Hf6AlGaP (P-6)

Hf6AlGaP was derived from Zr6Al2P (P-62m) by replacing 50% of the Al by Ga in an ordered pattern, then replacing Zr by Hf.

Method
The geometry is from r2SCAN (our DFT code, 500 eV cutoff) under symmetry constraints. Values from the hybrid HSE06 (our DFT code), PBEsol (our DFT code) and the machine-learned potential MACE-MPA-0 follow a separate relaxation.

Computing times, on virtual CPUs of a shared AMD EPYC server
Method | k-points | One run
r2SCAN (our DFT code) | 5×5×9 | 75 s on 1 CPU
r2SCAN (VASP) | 5×5×9 | not given
PBEsol (our DFT code) | 5×5×9 | 46 s on 1 CPU
MS0 (VASP) | 5×5×9 | not given
r2SCAN+D3(BJ) (our DFT code) | 5×5×9 | 54 s on 1 CPU
HSE06 (our DFT code) | 5×5×9 | 1.8 min on 8 CPUs
HSEsol (our DFT code) | 5×5×9 | 75 s on 8 CPUs
MACE-MPA-0 | n/a | under 1 s on 1 CPU
One run is the wall time to compute the 9-atom cell from scratch, at fixed geometry with those k-points, plus any analysis of its bands, orbitals and charges, which differs between methods.

The formation energy's elemental references include orthorhombic P. HSE06 tends to make a metal's bands too wide and its moments too large, so a GGA is often nearer to measurement. The density of states is a broadened average over interpolated bands, and can be 20% or more from the value at the Fermi level itself.

Structure
The crystal is hexagonal (P-6). Its primitive cell in extended XYZ format, in Å:
9
Lattice="7.4828 0 0 -3.7414 6.4803 0 0 0 3.5787" pbc="T T T"
Ga 3.741 2.16 0
Al 0 4.32 0
P 0 0 1.789
Hf 4.687 4.824 0
Hf 5.576 0.009 0
Hf 0.962 1.647 0
Hf 5.982 2.56 1.789
Hf 2.967 0.02 1.789
Hf 2.275 3.901 1.789

Stability
At 0 K, MACE-MPA-0 finds no imaginary vibration in a supercell of 18 atoms.

Properties
Formation energy (eV/atom): r2SCAN gives −0.656, HSE06 gives −0.665, PBEsol gives −0.628, MACE-MPA-0 gives −0.589
Volume per atom (Å³): r2SCAN gives 19.28, HSE06 gives 19.42, PBEsol gives 18.87, MACE-MPA-0 gives 19.37
Bulk modulus (GPa): MACE-MPA-0 gives 127
Density of states at E_F (states/eV per atom): r2SCAN gives 0.55, HSE06 gives 0.40, PBEsol gives 0.73

It has no band gap in r2SCAN, and the states at the Fermi level are mainly Hf d. It has none in HSE06 or HSEsol either.